Relaxed structures: Rh3Zn

One point defect at a time was put into Rh3Zn: Zn vacancy; Zn-on-Rh antisite (site 1 of 2); O interstitial. The perfect cell has 32 atoms. Its lattice was held, and the atoms relaxed.

Rh3Zn (I4/mmm), relaxed in r2SCAN+D3(BJ)-ATM:
{"group": "I4/mmm", "cell": {"a": 3.782, "c": 7.551}, "sites": [["Rh", "2a", 0, 0, 0], ["Rh", "4d", 0, 0.5, 0.25], ["Zn", "2b", 0, 0, 0.5]]}

A neutral Zn vacancy in Rh3Zn (I4/mmm), 32-atom cell, relaxed in r2SCAN:
{"group": "I4/mmm", "cell": {"a": 7.581, "c": 15.131}, "sites": [["Rh", "4d", 0, 0.5, 0.25], ["Rh", "4e", 0, 0, 0.2506], ["Rh", "8h", 0.2485, 0.2485, 0.5], ["Rh", "16n", 0, 0.2457, 0.3774], ["Rh", "16n", 0, 0.2506, 0.1251], ["Zn", "2a", 0, 0, 0], ["Zn", "4c", 0, 0.5, 0], ["Zn", "8f", 0.25, 0.25, 0.25]]}

A neutral Zn vacancy in Rh3Zn (I4/mmm), 32-atom cell, relaxed in PBEsol:
{"group": "I4/mmm", "cell": {"a": 7.54, "c": 15.07}, "sites": [["Rh", "4d", 0, 0.5, 0.25], ["Rh", "4e", 0, 0, 0.2505], ["Rh", "8h", 0.2482, 0.2482, 0.5], ["Rh", "16n", 0, 0.2457, 0.3774], ["Rh", "16n", 0, 0.2507, 0.1251], ["Zn", "2a", 0, 0, 0], ["Zn", "4c", 0, 0.5, 0], ["Zn", "8f", 0.25, 0.25, 0.25]]}

A neutral Zn vacancy in Rh3Zn (I4/mmm), 32-atom cell, relaxed in r2SCAN+D3(BJ)-ATM:
{"group": "I4/mmm", "cell": {"a": 7.565, "c": 15.103}, "sites": [["Rh", "4d", 0, 0.5, 0.25], ["Rh", "4e", 0, 0, 0.2505], ["Rh", "8h", 0.2484, 0.2484, 0.5], ["Rh", "16n", 0, 0.2457, 0.3774], ["Rh", "16n", 0, 0.2506, 0.1251], ["Zn", "2a", 0, 0, 0], ["Zn", "4c", 0, 0.5, 0], ["Zn", "8f", 0.25, 0.25, 0.25]]}

A neutral Zn-on-Rh antisite (site 1 of 2) in Rh3Zn (I4/mmm), 32-atom cell, relaxed in r2SCAN:
{"group": "I4/mmm", "cell": {"a": 7.581, "c": 15.131}, "sites": [["Rh", "2b", 0, 0, 0.5], ["Rh", "4c", 0, 0.5, 0], ["Rh", "8f", 0.25, 0.25, 0.25], ["Rh", "16n", 0, 0.2493, 0.3748], ["Rh", "16n", 0, 0.2511, 0.1251], ["Zn", "2a", 0, 0, 0], ["Zn", "4d", 0, 0.5, 0.25], ["Zn", "4e", 0, 0, 0.2491], ["Zn", "8h", 0.249, 0.249, 0.5]]}

A neutral Zn-on-Rh antisite (site 1 of 2) in Rh3Zn (I4/mmm), 32-atom cell, relaxed in PBEsol:
{"group": "I4/mmm", "cell": {"a": 7.54, "c": 15.07}, "sites": [["Rh", "2b", 0, 0, 0.5], ["Rh", "4c", 0, 0.5, 0], ["Rh", "8f", 0.25, 0.25, 0.25], ["Rh", "16n", 0, 0.2493, 0.3748], ["Rh", "16n", 0, 0.2512, 0.1252], ["Zn", "2a", 0, 0, 0], ["Zn", "4d", 0, 0.5, 0.25], ["Zn", "4e", 0, 0, 0.2492], ["Zn", "8h", 0.2491, 0.2491, 0.5]]}

A neutral Zn-on-Rh antisite (site 1 of 2) in Rh3Zn (I4/mmm), 32-atom cell, relaxed in r2SCAN+D3(BJ)-ATM:
{"group": "I4/mmm", "cell": {"a": 7.565, "c": 15.103}, "sites": [["Rh", "2b", 0, 0, 0.5], ["Rh", "4c", 0, 0.5, 0], ["Rh", "8f", 0.25, 0.25, 0.25], ["Rh", "16n", 0, 0.2493, 0.3748], ["Rh", "16n", 0, 0.251, 0.1251], ["Zn", "2a", 0, 0, 0], ["Zn", "4d", 0, 0.5, 0.25], ["Zn", "4e", 0, 0, 0.2491], ["Zn", "8h", 0.2491, 0.2491, 0.5]]}

A neutral O interstitial in Rh3Zn (I4/mmm), 32-atom cell, relaxed in r2SCAN:
{"group": "I4mm", "cell": {"a": 7.581, "c": 15.131}, "sites": [["O", "2a", 0, 0, 0.15], ["Rh", "2a", 0, 0, 0.4982], ["Rh", "2a", 0, 0, 0.9917], ["Rh", "4b", 0, 0.5, 0.4977], ["Rh", "8c", 0.2476, 0.2476, 0.7491], ["Rh", "8d", 0, 0.2487, 0.6238], ["Rh", "8d", 0, 0.25, 0.8726], ["Rh", "8d", 0, 0.256, 0.3765], ["Rh", "8d", 0, 0.2609, 0.1219], ["Zn", "2a", 0, 0, 0.2747], ["Zn", "2a", 0, 0, 0.7484], ["Zn", "4b", 0, 0.5, 0.2488], ["Zn", "8c", 0.2494, 0.2494, 0.4983]]}

A neutral O interstitial in Rh3Zn (I4/mmm), 32-atom cell, relaxed in PBEsol:
{"group": "I4mm", "cell": {"a": 7.54, "c": 15.07}, "sites": [["O", "2a", 0, 0, 0.1468], ["Rh", "2a", 0, 0, 0.4986], ["Rh", "2a", 0, 0, 0.9922], ["Rh", "4b", 0, 0.5, 0.4976], ["Rh", "8c", 0.2483, 0.2483, 0.7493], ["Rh", "8d", 0, 0.2486, 0.624], ["Rh", "8d", 0, 0.2499, 0.8728], ["Rh", "8d", 0, 0.2552, 0.3764], ["Rh", "8d", 0, 0.2619, 0.1221], ["Zn", "2a", 0, 0, 0.2727], ["Zn", "2a", 0, 0, 0.7486], ["Zn", "4b", 0, 0.5, 0.2494], ["Zn", "8c", 0.2493, 0.2493, 0.4984]]}

A neutral O interstitial in Rh3Zn (I4/mmm), 32-atom cell, relaxed in r2SCAN+D3(BJ)-ATM:
{"group": "I4mm", "cell": {"a": 7.565, "c": 15.103}, "sites": [["O", "2a", 0, 0, 0.15], ["Rh", "2a", 0, 0, 0.4982], ["Rh", "2a", 0, 0, 0.9918], ["Rh", "4b", 0, 0.5, 0.4977], ["Rh", "8c", 0.2477, 0.2477, 0.7491], ["Rh", "8d", 0, 0.2487, 0.6238], ["Rh", "8d", 0, 0.25, 0.8726], ["Rh", "8d", 0, 0.256, 0.3765], ["Rh", "8d", 0, 0.261, 0.1219], ["Zn", "2a", 0, 0, 0.2746], ["Zn", "2a", 0, 0, 0.7484], ["Zn", "4b", 0, 0.5, 0.2488], ["Zn", "8c", 0.2494, 0.2494, 0.4983]]}
